Crystal record: Sc3InGa2Al4Sb10 (C2)

Sc3InGa2Al4Sb10 was modelled from In2GaAl2N5 (I-4m2; itself made from AlN by substitution) by replacing 75% of the In by Sc in an ordered pattern, then replacing N by Sb.

How was it computed?
Structure relaxed by HSE06 in the program VASP. Relaxed separately: r2SCAN (VASP).

Computing times, on virtual CPUs of a shared Intel Xeon server
Method | k-points | One run
HSE06 (VASP) | 2×2×2 | 15 min on 16 CPUs
r2SCAN (VASP) | 4×4×4 | 4 min on 16 CPUs
MVS (VASP) | 4×4×4 | 8 min on 6 CPUs
DD-RSH-CAM (VASP) | 2×2×2 | 12 min on 16 CPUs
One run is the wall time to compute the 20-atom cell from scratch, at fixed geometry with those k-points, plus any analysis of its bands, orbitals and charges, which differs between methods. One run of DD-RSH-CAM (VASP) leaves out the run for its permittivity. Semilocal runs correct the energies, forces and stresses of HSE06 (VASP) for a coarse k-mesh, and a single run's time leaves them out.

Spin-orbit coupling is left out of the properties listed below, though the crystal holds Sb. The HSE06 k-mesh is coarse, which can put its gap about 0.1 eV off.

Where are the atoms?
The crystal is monoclinic (C2). Its primitive cell in POSCAR format:
Sc3InGa2Al4Sb10
1.0
-4.4236 4.4218 0
-4.4233 -4.4215 0
2.2116 2.2107 16.1986
Sb Al Ga In Sc
10 4 2 1 3
Direct
0.7436 0.0069 0.5008
0.2564 0.494 0.5008
0.751 0.3914 0.2807
0.249 0.8892 0.2807
0.7496 0.7969 0.0929
0.2504 0.2959 0.0929
0.7502 0.2031 0.9062
0.2498 0.703 0.9062
0.758 0.6177 0.719
0.242 0.1013 0.719
0.5 0.0937 0.1874
0 0.5932 0.1864
0 0.4062 0.8124
0.5 0.9063 0.8126
0 0.9998 0.9997
0.5 0.4999 0.9997
0.5 0.3081 0.6162
0 0.8014 0.6029
0 0.1959 0.3917
0.5 0.6959 0.3918

What does the calculation predict?
Property | Method and value
Band gap (eV) | HSE06 gives 1.13, r2SCAN gives 0.76
Formation energy (eV/atom) | HSE06 gives −0.345, r2SCAN gives −0.335
Volume per atom (Å³) | HSE06 gives 31.68, r2SCAN gives 31.80

In HSE06 the valence edge is mainly Sb p. PBEsol in the program VASP disagrees on the formation energy, giving −0.163 eV/atom.

What is known of its stability?
At 0 K, the machine-learned potential PET-MAD-S 1.6 finds no imaginary vibration in a supercell of 80 atoms.